Relaxed structures: PbZnS2

Films of PbZnS2 with (010) faces were cut to different thicknesses. Each has the bulk's composition, and bare surfaces. Indices refer to the conventional cell of the ordered crystal (Cm). The in-plane lattice was held at the bulk's, and all atoms relaxed.

The (010) surface of PbZnS2 (Cm), 3.7 Å film, relaxed in PBEsol (VASP):
8
Lattice="4.0219 -0.0123 0 -0.8379 12.8671 0 0 0 14.8721" pbc="T T F"
Pb 2.726 5.034 6.628
S 0.334 10.854 6.579
Zn 0.435 8.641 6.974
S 2.455 7.615 7.34
S 2.874 1.181 7.532
Zn 0.854 2.207 7.898
Pb 2.307 11.467 8.244
S 0.752 4.421 8.293

The (010) surface of PbZnS2 (Cm), 7.5 Å film, relaxed in PBEsol (VASP) (doubtful: the cells may differ in a second way, such as a distortion that only some of them made, so their differences needn't come from the stated change):
16
Lattice="4.0219 -0.0123 0 -0.8379 12.8671 0 0 0 18.6162" pbc="T T F"
S 1.329 10.567 5.715
Pb -0.659 12.12 6.644
Zn 1.368 8.569 6.701
S 3.371 7.471 7.16
Pb 1.83 4.525 7.778
S 1.842 1.769 8.117
S -0.612 10.86 9.058
Zn 3.848 1.973 9.339
Zn 3.429 8.406 9.277
S -0.193 4.426 9.558
S 1.423 8.202 10.499
Pb 1.411 10.958 10.838
S 3.79 1.037 11.456
Zn 1.787 2.135 11.916
Pb -0.24 5.686 11.972
S 1.748 4.134 12.901
